Computed properties of Na2Li2SSe (P4mm)

The starting structure is a calculated one from the Open Quantum Materials Database.

The geometry is from PBEsol (GPAW, 500 eV cutoff) under symmetry constraints. Single-point runs followed with the hybrid HSE06 (VASP).

Computing times, on virtual CPUs of a shared AMD EPYC server
Method | k-points | One run
PBEsol (GPAW) | 7×7×4 | 31 s on 2 CPUs
r2SCAN (VASP) | 7×7×4 | not given
mTASK (VASP) | 7×7×4 | not given
RS-DDH (VASP) | 4×4×2 | not given
HSE06 (VASP) | 4×4×2 | not given
HSE06+BSE (VASP) | 8×8×5 | not given
One run is the wall time to compute the 6-atom cell from scratch, at fixed geometry with those k-points, plus any analysis of its bands, orbitals and charges, which differs between methods. One run of RS-DDH (VASP) leaves out the run for its permittivity. The time of a method with +BSE in its name includes its semilocal bands and screening, but not the run whose gap it borrows.

The formation energy's elemental references include the S8 molecule. For the thermal conductivity, force constants were fitted to randomly displaced supercells, with k-meshes of their own, for the phonons' Boltzmann equation with three-phonon, four-phonon and isotope scattering. The crystal is perfect, ordered and at its 0 K volume, and conduction and scattering by electrons are left out. With PBEsol, half of about 90 measured crystals came within a fifth and nine in ten within a factor of 1.7, not counting the softest and most anharmonic, for which no value is given. Heat that tunnels between modes is added, by Wigner's formula. Where vibrations are sensitive to thermal motion, as here, PBEsol has typically come out a sixth too low. A random alloy can conduct several times less than an ordered one, and tens of times less if its masses differ widely. A learned potential lacks long-range dipole forces, and is typically 10 to 25% from DFT.

The crystal is tetragonal (P4mm). Its primitive cell in POSCAR format:
Na2Li2SSe
1.0
4.0915 0 0
0 4.0915 0
0 0 6.6689
Li Na S Se
2 2 1 1
Direct
0.5 0 0.663
0 0.5 0.663
0 0 0.0002
0.5 0.5 0.2977
0.5 0.5 0.8726
0 0 0.4331

Property | Method and value
Band gap (eV) | PBEsol gives 2.64, HSE06 gives 3.74
Formation energy (eV/atom) | PBEsol gives −1.192
Volume per atom (Å³) | PBEsol gives 18.61
Mean lattice thermal conductivity at 300 K (W/(m K)) | PBEsol gives 2.60

In PBEsol the gap is direct; the valence edge is mainly Se p and S p; the conduction edge is mainly Na s and S s. mTASK in the program VASP disagrees on the band gap, giving 6.07 eV. Excitons were added by the Bethe-Salpeter equation (HSE06+BSE, in VASP), on r2SCAN bands moved rigidly to the gap of HSE06. The equation's k-mesh and limited bands can put its refractive index 5% off, or 10% near the absorption edge. HSE06's gap is often 1 to 3 eV too narrow in a wide-gap crystal, and about 1 eV in a thin film, which puts the excitons too low by as much, and an index up to 15% too high. In HSE06+BSE, the mean refractive index at 589 nm is 2.35.

At 0 K, PBEsol finds no imaginary vibration at the zone centre.